Relaxed structures: HfNi2Si2

Films of HfNi2Si2 with (100) faces were cut to different thicknesses. Each has the bulk's composition, and bare surfaces. Indices refer to the conventional cell of the ordered crystal (P4/nmm). The in-plane lattice was held at the bulk's, and all atoms relaxed.

HfNi2Si2 (P4/nmm), relaxed in PBEsol:
{"group": "P4/nmm", "origin": 2, "cell": {"a": 3.697, "c": 9.653}, "sites": [["Hf", "2c", 0.25, 0.25, 0.7569], ["Ni", "2a", 0.25, 0.75, 0], ["Ni", "2c", 0.25, 0.25, 0.3636], ["Si", "2b", 0.25, 0.75, 0.5], ["Si", "2c", 0.25, 0.25, 0.1352]]}

The (100) surface of HfNi2Si2 (P4/nmm), 3.7 Å film, relaxed in r2SCAN:
10
Lattice="3.6972 0 0 0 9.7245 0 0 0 14.8485" pbc="T T F"
Ni 0 3.777 6.29
Si 0 1.355 6.374
Si 1.849 5.094 6.386
Ni 1.849 0.138 6.693
Hf 0 7.102 7.003
Hf 1.849 2.622 7.846
Ni 0 9.586 8.156
Si 0 4.63 8.462
Si 1.849 8.369 8.475
Ni 1.849 5.947 8.559

The (100) surface of HfNi2Si2 (P4/nmm), 3.7 Å film, relaxed in PBEsol:
10
Lattice="3.6971 0 0 0 9.6526 0 0 0 14.8485" pbc="T T F"
Si 0 1.322 6.34
Ni 0 3.73 6.292
Si 1.849 5.061 6.395
Ni 1.849 0.091 6.679
Hf 0 7.09 7.018
Hf 1.849 2.562 7.831
Ni 0 9.562 8.17
Si 0 4.591 8.453
Si 1.849 8.33 8.508
Ni 1.849 5.923 8.557

The (100) surface of HfNi2Si2 (P4/nmm), 5.5 Å film, relaxed in r2SCAN:
15
Lattice="3.6972 0 0 0 9.7245 0 0 0 16.6971" pbc="T T F"
Si 1.849 5.027 6.268
Ni 0 3.656 6.448
Si 0 1.319 6.457
Ni 1.849 0.04 6.618
Hf 0 7.161 6.671
Ni 0 0.008 8.349
Hf 1.849 2.362 8.349
Si 0 4.791 8.349
Ni 1.849 6.07 8.349
Si 1.849 8.336 8.349
Hf 0 7.161 10.026
Ni 1.849 0.04 10.079
Si 0 1.319 10.24
Ni 0 3.656 10.249
Si 1.849 5.027 10.429

The (100) surface of HfNi2Si2 (P4/nmm), 5.5 Å film, relaxed in PBEsol:
15
Lattice="3.6971 0 0 0 9.6526 0 0 0 16.6971" pbc="T T F"
Si 1.849 4.993 6.263
Ni 0 3.625 6.442
Si 0 1.308 6.454
Ni 1.849 0.027 6.614
Hf 0 7.123 6.672
Ni 0 0.01 8.349
Hf 1.849 2.359 8.349
Si 0 4.748 8.349
Ni 1.849 6.017 8.349
Si 1.849 8.272 8.349
Hf 0 7.123 10.025
Ni 1.849 0.027 10.083
Si 0 1.308 10.243
Ni 0 3.625 10.255
Si 1.849 4.993 10.434

The (100) surface of HfNi2Si2 (P4/nmm), 7.4 Å film, relaxed in r2SCAN:
20
Lattice="3.6972 0 0 0 9.7245 0 0 0 18.5456" pbc="T T F"
Si 0 1.298 6.427
Ni 0 3.675 6.399
Si 1.849 5.054 6.392
Ni 1.849 0.037 6.615
Hf 0 7.228 6.774
Hf 1.849 2.394 8.205
Ni 0 0.003 8.34
Si 0 4.876 8.286
Si 1.849 8.393 8.404
Ni 1.849 6.179 8.475
Si 0 1.331 10.142
Ni 0 3.545 10.071
Ni 1.849 9.722 10.205
Si 1.849 4.849 10.26
Hf 0 7.331 10.341
Hf 1.849 2.496 11.772
Ni 0 9.687 11.93
Ni 1.849 6.049 12.147
Si 1.849 8.426 12.119
Si 0 4.67 12.153

The (100) surface of HfNi2Si2 (P4/nmm), 7.4 Å film, relaxed in PBEsol:
20
Lattice="3.6971 0 0 0 9.6526 0 0 0 18.5456" pbc="T T F"
Si 0 1.28 6.427
Ni 0 3.635 6.39
Si 1.849 5.018 6.375
Ni 1.849 0.018 6.616
Hf 0 7.189 6.771
Hf 1.849 2.39 8.203
Ni 0 -0.001 8.341
Si 0 4.833 8.276
Si 1.849 8.325 8.414
Ni 1.849 6.121 8.465
Si 0 1.328 10.131
Ni 0 3.531 10.081
Ni 1.849 0.001 10.205
Si 1.849 4.82 10.27
Hf 0 7.262 10.343
Hf 1.849 2.464 11.775
Ni 0 9.635 11.93
Si 1.849 8.372 12.118
Si 0 4.635 12.17
Ni 1.849 6.018 12.156
